Relaxed structures: Ba3Nb2O8

Biaxial strain was applied to Ba3Nb2O8 in the (0001) plane. Positive strain is tensile. The atoms and the rest of the lattice relaxed, so that the only stress is the imposed one.

Ba3Nb2O8 (R-3m), relaxed in r2SCAN (VASP):
{"group": "R-3m", "cell": {"a": 6.06, "c": 21.353}, "sites": [["Ba", "3a", 0, 0, 0], ["Ba", "6c", 0, 0, 0.1992], ["Nb", "6c", 0, 0, 0.4056], ["O", "6c", 0, 0, 0.3195], ["O", "18h", 0.0004, 0.5002, 0.2321]]}

Ba3Nb2O8 (R-3m), -1% biaxial strain in the (0001) plane, relaxed in r2SCAN (VASP):
{"group": "R-3m", "cell": {"a": 5.999, "c": 21.499}, "sites": [["Ba", "3a", 0, 0, 0], ["Ba", "6c", 0, 0, 0.1997], ["Nb", "6c", 0, 0, 0.4053], ["O", "6c", 0, 0, 0.3197], ["O", "18h", 0.0014, 0.5007, 0.768]]}

Ba3Nb2O8 (R-3m), -1% biaxial strain in the (0001) plane, relaxed in PBEsol (VASP):
{"group": "R-3m", "cell": {"a": 5.947, "c": 21.315}, "sites": [["Ba", "3a", 0, 0, 0], ["Ba", "6c", 0, 0, 0.1996], ["Nb", "6c", 0, 0, 0.4054], ["O", "6c", 0, 0, 0.3191], ["O", "18h", 0.004, 0.502, 0.7682]]}

Ba3Nb2O8 (R-3m), -0.5% biaxial strain in the (0001) plane, relaxed in r2SCAN (VASP):
{"group": "R-3m", "cell": {"a": 6.029, "c": 21.425}, "sites": [["Ba", "3a", 0, 0, 0], ["Ba", "6c", 0, 0, 0.1995], ["Nb", "6c", 0, 0, 0.4055], ["O", "6c", 0, 0, 0.3196], ["O", "18h", 0.0005, 0.5002, 0.7679]]}

Ba3Nb2O8 (R-3m), -0.5% biaxial strain in the (0001) plane, relaxed in PBEsol (VASP):
{"group": "R-3m", "cell": {"a": 5.977, "c": 21.241}, "sites": [["Ba", "3a", 0, 0, 0], ["Ba", "6c", 0, 0, 0.1993], ["Nb", "6c", 0, 0, 0.4055], ["O", "6c", 0, 0, 0.3191], ["O", "18h", 0.0031, 0.5015, 0.7682]]}

Ba3Nb2O8 (R-3m), +0.5% biaxial strain in the (0001) plane, relaxed in r2SCAN (VASP):
{"group": "R-3m", "cell": {"a": 6.09, "c": 21.281}, "sites": [["Ba", "3a", 0, 0, 0], ["Ba", "6c", 0, 0, 0.1989], ["Nb", "6c", 0, 0, 0.4057], ["O", "6c", 0, 0, 0.3194], ["O", "18h", 0.0014, 0.5007, 0.2322]]}

Ba3Nb2O8 (R-3m), +0.5% biaxial strain in the (0001) plane, relaxed in PBEsol (VASP):
{"group": "R-3m", "cell": {"a": 6.037, "c": 21.095}, "sites": [["Ba", "3a", 0, 0, 0], ["Ba", "6c", 0, 0, 0.1987], ["Nb", "6c", 0, 0, 0.4058], ["O", "6c", 0, 0, 0.3189], ["O", "18h", 0.0013, 0.5006, 0.768]]}

Ba3Nb2O8 (R-3m), +1% biaxial strain in the (0001) plane, relaxed in r2SCAN (VASP):
{"group": "R-3m", "cell": {"a": 6.12, "c": 21.211}, "sites": [["Ba", "3a", 0, 0, 0], ["Ba", "6c", 0, 0, 0.1986], ["Nb", "6c", 0, 0, 0.4058], ["O", "6c", 0, 0, 0.3193], ["O", "18h", 0.0023, 0.5011, 0.2323]]}

Ba3Nb2O8 (R-3m), +1% biaxial strain in the (0001) plane, relaxed in PBEsol (VASP):
{"group": "R-3m", "cell": {"a": 6.067, "c": 21.023}, "sites": [["Ba", "3a", 0, 0, 0], ["Ba", "6c", 0, 0, 0.1984], ["Nb", "6c", 0, 0, 0.4059], ["O", "6c", 0, 0, 0.3188], ["O", "18h", 0.0004, 0.5002, 0.7679]]}

Ba3Nb2O8 (R-3m), +1% biaxial strain in the (0001) plane, other dimensions held, relaxed in r2SCAN (VASP):
{"group": "R-3m", "cell": {"a": 6.12, "c": 21.353}, "sites": [["Ba", "3a", 0, 0, 0], ["Ba", "6c", 0, 0, 0.1989], ["Nb", "6c", 0, 0, 0.4056], ["O", "6c", 0, 0, 0.3196], ["O", "18h", 0.0025, 0.5012, 0.2324]]}

Ba3Nb2O8 (R-3m), +1% biaxial strain in the (0001) plane, other dimensions held, relaxed in PBEsol (VASP):
{"group": "R-3m", "cell": {"a": 6.067, "c": 21.167}, "sites": [["Ba", "3a", 0, 0, 0], ["Ba", "6c", 0, 0, 0.1987], ["Nb", "6c", 0, 0, 0.4057], ["O", "6c", 0, 0, 0.319], ["O", "18h", 0.0001, 0.5001, 0.7678]]}
